Relaxed structures: MgZnNI

In MgZnNI, every Mg atom was replaced by Ca, Ni, Cu or Cd. Each began in the structure of MgZnNI, and the atoms and the lattice relaxed within its symmetry.

MgZnNI (R3m), unstable to distortion according to a learned potential, relaxed in PBE:
{"group": "R3m", "cell": {"a": 3.52, "c": 19.666}, "sites": [["I", "3a", 0, 0, 0.2549], ["Mg", "3a", 0, 0, 0.0314], ["N", "3a", 0, 0, 0.7532], ["Zn", "3a", 0, 0, 0.4605]]}

CdZnNI (R3m), held on the lattice of MgZnNI, relaxed in PBE:
{"group": "R3m", "cell": {"a": 3.52, "c": 19.64}, "sites": [["Cd", "3a", 0, 0, 0.0272], ["I", "3a", 0, 0, 0.2471], ["N", "3a", 0, 0, 0.7621], ["Zn", "3a", 0, 0, 0.4636]]}
